Relaxed structures: Cd3ZnS2Se2

Superlattices of Cd3ZnS2Se2 and Cd3ZnS2Te2 were built with (001) interfaces. Each has n planes of Se and then n of Te, and n was varied. Indices refer to the conventional cell of the ordered crystal (Pm). Each stands free: its atoms and lattice relaxed, so the two kinds of layer share one in-plane lattice. The two pure crystals are given unstrained, in the same structure.

Cd3ZnS2Se2 (Pm), relaxed in WC (SIESTA):
{"group": "Pm", "cell": {"a": 7.194, "b": 4.155, "c": 7.223, "beta": 109.59}, "sites": [["Cd", "1a", 0.5089, 0, 0.5012], ["Cd", "1a", 0.9915, 0, 0.9991], ["Cd", "1b", 0.5114, 0.5, 0.0059], ["S", "1a", 0.6214, 0, 0.8731], ["S", "1b", 0.6402, 0.5, 0.38], ["Se", "1a", 0.1156, 0, 0.3863], ["Se", "1b", 0.1222, 0.5, 0.8587], ["Zn", "1b", 0.9888, 0.5, 0.4957]]}

Cd3ZnS2TeSe (Pm), 1 + 1 superlattice, relaxed in PBE (VASP):
{"group": "Pm", "cell": {"a": 7.41, "b": 4.293, "c": 7.427, "beta": 109.77}, "sites": [["Cd", "1a", 0.0118, 0, 0.0144], ["Cd", "1a", 0.4777, 0, 0.4932], ["Cd", "1b", 0.4895, 0.5, 0.9967], ["S", "1a", 0.3784, 0, 0.1243], ["S", "1b", 0.36, 0.5, 0.6199], ["Se", "1b", 0.8785, 0.5, 0.1412], ["Te", "1a", 0.8834, 0, 0.6139], ["Zn", "1b", 0.0207, 0.5, 0.4964]]}

Cd3ZnS2TeSe (Pm), 1 + 1 superlattice, relaxed in WC (SIESTA):
{"group": "Pm", "cell": {"a": 7.323, "b": 4.245, "c": 7.335, "beta": 109.79}, "sites": [["Cd", "1a", 0.0139, 0, 0.0158], ["Cd", "1a", 0.476, 0, 0.4926], ["Cd", "1b", 0.488, 0.5, 0.9957], ["S", "1a", 0.3795, 0, 0.1244], ["S", "1b", 0.3624, 0.5, 0.6206], ["Se", "1b", 0.8771, 0.5, 0.1392], ["Te", "1a", 0.8819, 0, 0.615], ["Zn", "1b", 0.0213, 0.5, 0.4967]]}

Cd3ZnS2TeSe (Pm), 2 + 2 superlattice, relaxed in PBE (VASP):
{"group": "Pm", "cell": {"a": 7.403, "b": 4.283, "c": 14.222, "beta": 99.79}, "sites": [["Cd", "1a", 0.0027, 0, 0.9873], ["Cd", "1a", 0.2415, 0, 0.7497], ["Cd", "1a", 0.5218, 0, 0.5118], ["Cd", "1a", 0.7306, 0, 0.2554], ["Cd", "1b", 0.4913, 0.5, 0.9996], ["Cd", "1b", 0.9819, 0.5, 0.5062], ["S", "1a", 0.3165, 0, 0.9343], ["S", "1a", 0.8132, 0, 0.4396], ["S", "1b", 0.0469, 0.5, 0.6923], ["S", "1b", 0.5529, 0.5, 0.1867], ["Se", "1a", 0.5829, 0, 0.7003], ["Se", "1b", 0.804, 0.5, 0.9256], ["Te", "1a", 0.0714, 0, 0.1875], ["Te", "1b", 0.3101, 0.5, 0.4318], ["Zn", "1b", 0.272, 0.5, 0.2426], ["Zn", "1b", 0.7604, 0.5, 0.7492]]}

Cd3ZnS2TeSe (Pm), 2 + 2 superlattice, relaxed in WC (SIESTA):
{"group": "Pm", "cell": {"a": 7.309, "b": 4.235, "c": 14.055, "beta": 99.81}, "sites": [["Cd", "1a", 0.005, 0, 0.9868], ["Cd", "1a", 0.2397, 0, 0.7493], ["Cd", "1a", 0.5237, 0, 0.5117], ["Cd", "1a", 0.7278, 0, 0.256], ["Cd", "1b", 0.4907, 0.5, 0.9996], ["Cd", "1b", 0.9811, 0.5, 0.5071], ["S", "1a", 0.318, 0, 0.9338], ["S", "1a", 0.8147, 0, 0.4396], ["S", "1b", 0.048, 0.5, 0.6924], ["S", "1b", 0.5552, 0.5, 0.186], ["Se", "1a", 0.581, 0, 0.7006], ["Se", "1b", 0.8044, 0.5, 0.9266], ["Te", "1a", 0.0683, 0, 0.187], ["Te", "1b", 0.3103, 0.5, 0.4324], ["Zn", "1b", 0.2727, 0.5, 0.2419], ["Zn", "1b", 0.7593, 0.5, 0.7492]]}

Cd3ZnS2Te2 (Pm), relaxed in PBE (VASP):
{"group": "Pm", "cell": {"a": 7.533, "b": 4.361, "c": 7.58, "beta": 109.66}, "sites": [["Cd", "1a", 0.5235, 0, 0.5069], ["Cd", "1a", 0.9783, 0, 0.9957], ["Cd", "1b", 0.5235, 0.5, 0.0087], ["S", "1a", 0.6196, 0, 0.8731], ["S", "1b", 0.6399, 0.5, 0.3792], ["Te", "1a", 0.1181, 0, 0.387], ["Te", "1b", 0.1234, 0.5, 0.8597], ["Zn", "1b", 0.9737, 0.5, 0.4898]]}

Cd3ZnS2Te2 (Pm), relaxed in WC (SIESTA):
{"group": "Pm", "cell": {"a": 7.439, "b": 4.31, "c": 7.48, "beta": 109.57}, "sites": [["Cd", "1a", 0.5252, 0, 0.5074], ["Cd", "1a", 0.9762, 0, 0.9942], ["Cd", "1b", 0.5264, 0.5, 0.0107], ["S", "1a", 0.6179, 0, 0.8726], ["S", "1b", 0.6369, 0.5, 0.3789], ["Te", "1a", 0.1197, 0, 0.3859], ["Te", "1b", 0.1254, 0.5, 0.8613], ["Zn", "1b", 0.9723, 0.5, 0.489]]}
